Monoclinic W2Mo2S2Te5Se from first principles

This crystal was built from WMoSSe3 (Pm; itself made from MoSe2 by substitution) by replacing 83.3% of the Se by Te in an ordered pattern.

VASP relaxed the cell in HSE06+D3, with PBE PAW potentials (S, Se, Mo_sv, Te_GW, W_sv), a 450 eV cutoff, Gaussian smearing of 0.02 eV, 25% exact exchange screened at 0.2 1/Å, and energies, forces and stresses corrected to twice the k-points along each axis by r2SCAN's change. A copy was also relaxed with r2SCAN+D3(BJ) (VASP).

Computing times, on virtual CPUs of a shared Intel Xeon server
Method | k-points | One run
HSE06+D3 (VASP) | 3×3×3 | 18 min on 16 CPUs
r2SCAN+D3(BJ) (VASP) | 5×5×5 | 5.7 min on 4 CPUs
LMBJ (VASP) | 5×5×5 | 16 min on 2 CPUs
One run is the wall time to compute the 12-atom cell from scratch, at fixed geometry with those k-points, plus any analysis of its bands, orbitals and charges, which differs between methods. Semilocal runs correct the energies, forces and stresses of HSE06+D3 (VASP) for a coarse k-mesh, and a single run's time leaves them out.

Spin-orbit coupling is left out of the properties listed below, though the crystal holds Te and W. The formation energy's elemental references include the S8 molecule. HSE06+D3 (VASP): In tests on layered crystals, this functional mostly had a layer's own lattice within 1%, but put the layers 2 to 3% too far apart. The HSE06+D3 k-mesh is coarse, which can put its gap about 0.05 eV off.

data_W2Mo2S2Te5Se
_symmetry_space_group_name_H-M 'Cm'
_symmetry_Int_Tables_number 8
_cell_length_a 11.629
_cell_length_b 6.733
_cell_length_c 8.162
_cell_angle_alpha 90
_cell_angle_beta 120.04
_cell_angle_gamma 90
loop_
_atom_site_label
_atom_site_fract_x
_atom_site_fract_y
_atom_site_fract_z
S1 0.009 0.2513 0.7882
Te1 0.1762 0.2504 0.2619
Te2 0.4197 0 0.2494
Se1 0.9091 0 0.2181
Te3 0.7389 0 0.7295
Te4 0.2399 0 0.7342
Mo1 0.4176 0.2529 0.994
W1 0.6624 0 0.9928
W2 0.1591 0 0.9917

Property | HSE06+D3 | r2SCAN+D3(BJ)
Band gap (eV) | 1.34 | 0.88
Formation energy (eV/atom) | n/a | −0.434
Volume per atom (Å³) | 23.05 | 23.47

In HSE06+D3 the gap is indirect. The hybrid DSH in the program VASP has no result, as it needs a permittivity, and no sound one was reached.

At 0 K, the machine-learned potential PET-OMat-S+D3(BJ) finds no imaginary vibration in a supercell of 48 atoms.